Trigonal Cu2C2N2TeSe from first principles

Cu2C2N2TeSe was built from CuCNS (P63mc) by making a 2 + 2 superlattice of S and Se (0001) planes, then replacing S by Te.

Method
VASP relaxed the cell in r2SCAN, with PBE PAW potentials (C, N, Cu, Se, Te), a 520 eV cutoff, Gaussian smearing of 0.02 eV. That geometry also served for the hybrid HSE06 (VASP).

Computing times, on virtual CPUs of a shared Intel Xeon server
Method | k-points | One run
r2SCAN (VASP) | 7×7×1 | not given
MS2 (GPAW) | 7×7×1 | 15 min on 8 CPUs
r2SCAN50 (VASP) | 4×4×1 | not given
HSE06 (VASP) | 4×4×1 | not given
One run is the wall time to compute the 16-atom cell from scratch, at fixed geometry with those k-points, plus any analysis of its bands, orbitals and charges, which differs between methods.

Spin-orbit coupling is left out of the properties listed below, though the crystal holds Te. The formation energy's elemental references include diamond-cubic C. Optical values are for the mean permittivity over polarisations, from direct transitions, broadened by 0.1 eV or more, and lack excitons, local fields and phonons. They have a k-mesh of their own (10×10×2), which can leave them a few per cent off. For HSE06 they come from the transitions of r2SCAN, all moved by the difference between the direct gaps, which can jump by a few tenths of an eV where that gap changes its k-point or its bands. The onset of absorption is not the band gap. In tests on known crystals, it was typically 23% too low in PBEsol and 8% too low in r2SCAN, but 9% too high with the hybrid HSE06.

Structure
The crystal is trigonal (P3m1). Its primitive cell in POSCAR format:
Cu2C2N2TeSe
1.0
4.1837 0 0
-2.0918 3.6232 0
0 0 22.7689
C N Se Te Cu
4 4 2 2 4
Direct
0.3333 0.6667 0.1427
0.3333 0.6667 0.6287
0.6667 0.3333 0.3859
0.6667 0.3333 0.8858
0.3333 0.6667 0.0914
0.3333 0.6667 0.5775
0.6667 0.3333 0.3346
0.6667 0.3333 0.8346
0.3333 0.6667 0.2228
0.6667 0.3333 0.466
0.3333 0.6667 0.7186
0.6667 0.3333 0.9756
0.3333 0.6667 0.0082
0.3333 0.6667 0.4944
0.6667 0.3333 0.2516
0.6667 0.3333 0.7517

Properties
Band gap (eV): r2SCAN gives 1.47, HSE06 gives 2.28
Formation energy (eV/atom): r2SCAN gives 0.267
Volume per atom (Å³): r2SCAN gives 21.57
Onset of strong absorption (10 per μm), in eV: r2SCAN gives 3.05, HSE06 gives 3.79

In r2SCAN the gap is direct; the valence edge is mainly Cu d and Te p. r2SCAN50 typically makes a semiconductor's gap 2.2 eV too wide. The hybrid r2SCAN50 in the program VASP disagrees on the band gap, giving 4.74 eV.

Stability
At 0 K, the machine-learned potential SevenNet-l3i5 finds no imaginary vibration in a supercell of 64 atoms. In r2SCAN it is unstable against its elements.